Relaxed structures: Si3CGe2

Films of Si3CGe2 with (100) faces were cut to different thicknesses. Each has the bulk's composition, and bare surfaces. Indices refer to the conventional cell of the ordered crystal (I-4m2). The in-plane lattice was held at the bulk's, and all atoms relaxed.

The (100) surface of Si3CGe2 (I-4m2), 9.1 Å film, relaxed in PBEsol (GPAW):
30
Lattice="3.6212 0 0 0 15.659 0 0 0 20.2417" pbc="T T F"
Ge 0 1.606 5.836
Ge 0 6.116 6.047
Si 1.811 12.561 6.898
Si 1.811 7.339 6.971
C 0 11.957 6.986
Si 1.811 2.487 7.173
Si 0 0.443 8.015
Si 0 4.894 8.171
Ge 1.811 14.503 8.214
Ge 1.811 9.303 8.274
C 1.811 3.922 8.408
Si 0 10.855 8.475
Ge 0 1.554 10.121
Si 1.811 3.085 10.121
Ge 0 6.248 10.121
Si 1.811 7.738 10.121
C 0 11.851 10.121
Si 1.811 12.865 10.121
C 1.811 3.922 11.833
Si 0 10.855 11.767
Ge 1.811 9.303 11.968
Ge 1.811 14.503 12.028
Si 0 4.894 12.07
Si 0 0.443 12.227
Si 1.811 2.487 13.069
Si 1.811 7.339 13.271
C 0 11.957 13.256
Si 1.811 12.561 13.344
Ge 0 6.116 14.195
Ge 0 1.606 14.406
